Crystal record: SrVF5 (C2/c)

The starting structure is that of CaNiF5 (C2/c), with Ni replaced by V, and Ca replaced by Sr.

VASP relaxed the atoms and the lattice in PBE+U, with PBE PAW potentials (F, V_pv, Sr_sv), a 520 eV cutoff, Gaussian smearing of 0.05 eV, U = 3.25 eV on V d and 4×3×2 k-points along the computed cell's own vectors. r2SCAN was run once at that geometry, with no U, from the same starting spins. The spins are collinear and spin–orbit coupling is left out, so no moment has an orbital part. An atom's moment is the part within a sphere round it, so the atoms' moments needn't add up to the cell's. In a test, such moments on V to Ni lay typically 0.2 to 0.4 μB from measured ordered moments. In a test, a search of spin orders like the one below ended with antiparallel spins for three in four known antiferromagnets, and with parallel ones for seven in eight ferromagnets.

Computing times, on virtual CPUs of a shared Intel Xeon server
Method | k-points | Work | Runs | Total CPU time
PBE+U (VASP) | 4×3×2 | 1 cell of 28 atoms, relaxed | 8 | 11 h
r2SCAN (VASP) | 4×3×2 | 1 cell of 28 atoms, fixed geometry | 1 | 2.6 h
A total includes any relaxation, mostly from another method's geometry, and further runs for band edges, spin states, other properties or references, whose cells and meshes can differ.

The PBE+U formation energy is against the pure elements, each relaxed by the same method but with no U on V. It includes the fitted corrections of Wang et al. (2021) that the Materials Project uses: −0.462 eV for each F and −1.700 eV for each V. In a test on known compounds, such values lay typically 0.05 eV per atom from measured enthalpies, and over 0.18 in one case of ten. It doesn't show whether the crystal is stable against other compounds.

The crystal is monoclinic (C2/c). Its 28-atom cell in JSON:
{"lattice_angstrom": [[-4.7525, 3.4065, -0.0011], [3.3837, 0.0, -7.2746], [-4.7525, -10.2196, -0.0011]], "species": ["F", "F", "F", "F", "F", "F", "F", "F", "F", "F", "F", "F", "F", "F", "F", "F", "F", "F", "F", "F", "V", "V", "V", "V", "Sr", "Sr", "Sr", "Sr"], "fractional": [[0.0355, 0.75, 0.9645], [0.4645, 0.25, 0.5355], [0.6583, 0.8868, 0.8964], [0.8263, 0.6132, 0.6191], [0.3425, 0.5287, 0.639], [0.3702, 0.9713, 0.6483], [0.1575, 0.4713, 0.861], [0.1298, 0.0287, 0.8517], [0.6737, 0.3868, 0.8809], [0.8417, 0.1132, 0.6036], [0.5355, 0.75, 0.4645], [0.9645, 0.25, 0.0355], [0.1583, 0.8868, 0.3964], [0.3263, 0.6132, 0.1191], [0.8425, 0.5287, 0.139], [0.8702, 0.9713, 0.1483], [0.6575, 0.4713, 0.361], [0.6298, 0.0287, 0.3517], [0.1737, 0.3868, 0.3809], [0.3417, 0.1132, 0.1036], [0.0, 0.5, 0.0], [0.0, 0.0, 0.0], [0.5, 0.5, 0.5], [0.5, 0.0, 0.5], [0.2736, 0.25, 0.7264], [0.2264, 0.75, 0.7736], [0.7736, 0.25, 0.2264], [0.7264, 0.75, 0.2736]]}

Spin moments in μB, in the same order of atoms:
PBE+U: 0.00 0.00 0.00 0.00 0.00 0.00 0.00 0.00 0.00 0.00 0.00 0.00 0.00 0.00 0.00 0.00 0.00 0.00 0.00 0.00 1.90 −1.90 −1.90 1.90 0.00 0.00 0.00 0.00
r2SCAN: 0.00 0.00 0.00 0.00 0.00 0.00 0.00 0.00 0.00 0.00 0.00 0.00 0.00 0.00 0.00 0.00 0.00 0.00 0.00 0.00 1.86 −1.86 −1.86 1.86 0.00 0.00 0.00 0.00

Net spin moment of the 28-atom cell: PBE+U gives 0.00 μB, r2SCAN gives 0.00 μB
Formation energy: PBE+U gives −3.691 eV/atom
Volume: PBE+U gives 16.83 Å³ per atom

In PBE+U the state given has antiparallel spins that cancel, and a gap at the computed k-points. Its spins started with sizes of 3 μB on V. The cell was doubled to hold this order. The crystal was first relaxed from a start with parallel spins, and two other patterns of signs were then tried at that geometry. The lower lay 3 meV per atom of V below the first state, so it was relaxed in its turn and is the one given. The first had parallel spins, with a net moment of 8.00 μB for this cell. So small a difference leaves the true order open. The relaxation kept the symmetry of the atoms and their starting spins. Any distortions of under 0.02 Å were then averaged out.